Relaxed structures: Pd3Se2

Films of Pd3Se2 with (0001) faces were cut to different thicknesses. Each has the bulk's composition, and bare surfaces. The in-plane lattice was held at the bulk's, and all atoms relaxed.

Pd3Se2 (R32), relaxed in PBEsol:
{"group": "R32", "cell": {"a": 6.391, "c": 7.774}, "sites": [["Pd", "9d", 0, 0.2503, 0], ["Se", "6c", 0, 0, 0.2551]]}

The (0001) surface of Pd3Se2 (R32), 5.2 Å film, relaxed in PBEsol:
10
Lattice="6.3908 0 0 -3.1954 5.5346 0 0 0 16.809" pbc="T T F"
Se 0 0 6.352
Pd 0.612 2.178 7.185
Pd -1.616 3.916 7.185
Pd 1.003 4.976 7.185
Se 3.195 1.845 7.73
Se 0 3.69 9.08
Pd 4.199 0.559 9.625
Pd 1.58 1.619 9.625
Pd 3.808 3.357 9.625
Se 0 0 10.457

The (0001) surface of Pd3Se2 (R32), 7.8 Å film, relaxed in PBEsol:
15
Lattice="6.3908 0 0 -3.1954 5.5346 0 0 0 19.4005" pbc="T T F"
Se 0 0 6.467
Pd 0.704 2.216 7.17
Pd -1.628 3.817 7.17
Pd 0.924 5.036 7.17
Se 3.195 1.845 7.677
Se 0 3.69 9.026
Pd 3.981 0.484 9.7
Pd 1.624 1.845 9.7
Pd 3.981 3.206 9.7
Se 0 0 10.375
Se 3.195 1.845 11.723
Pd 0.704 1.473 12.23
Pd -2.271 4.188 12.23
Pd 1.567 5.407 12.23
Se 0 3.69 12.934

The (0001) surface of Pd3Se2 (R32), 10.4 Å film, relaxed in PBEsol:
20
Lattice="6.3908 0 0 -3.1954 5.5346 0 0 0 21.9919" pbc="T T F"
Se 0 0 6.621
Pd 0.701 2.251 7.194
Pd -1.596 3.801 7.194
Pd 0.895 5.016 7.194
Se 3.195 1.845 7.645
Se 0 3.69 9.11
Pd 4.007 0.481 9.709
Pd 1.609 1.824 9.709
Pd 3.971 3.229 9.709
Se 0 0 10.327
Se 3.195 1.845 11.665
Pd 4.804 0.021 12.283
Pd 0.811 1.364 12.283
Pd 3.971 4.15 12.283
Se 0 3.69 12.882
Se 0 0 14.347
Pd 0.895 2.363 14.798
Pd -1.596 3.578 14.798
Pd 0.701 5.128 14.798
Se 3.195 1.845 15.371

The (0001) surface of Pd3Se2 (R32), 13.0 Å film, relaxed in PBEsol:
25
Lattice="6.3908 0 0 -3.1954 5.5346 0 0 0 24.5833" pbc="T T F"
Se 0 0 6.539
Pd 0.701 2.235 7.191
Pd -1.61 3.81 7.191
Pd 0.909 5.024 7.191
Se 3.195 1.845 7.651
Se 0 3.69 9.091
Pd 3.992 0.475 9.713
Pd 1.611 1.84 9.713
Pd 3.983 3.22 9.713
Se 0 0 10.325
Se 3.195 1.845 11.685
Pd 4.789 0 12.292
Pd 0.801 1.387 12.292
Pd -2.394 4.147 12.292
Se 0 3.69 12.899
Se 0 0 14.258
Pd 0.788 2.315 14.871
Pd -1.585 3.695 14.871
Pd 0.797 5.06 14.871
Se 3.195 1.845 15.492
Se 0 3.69 16.933
Pd 4.105 0.51 17.392
Pd 1.585 1.725 17.392
Pd 3.897 3.299 17.392
Se 0 0 18.044
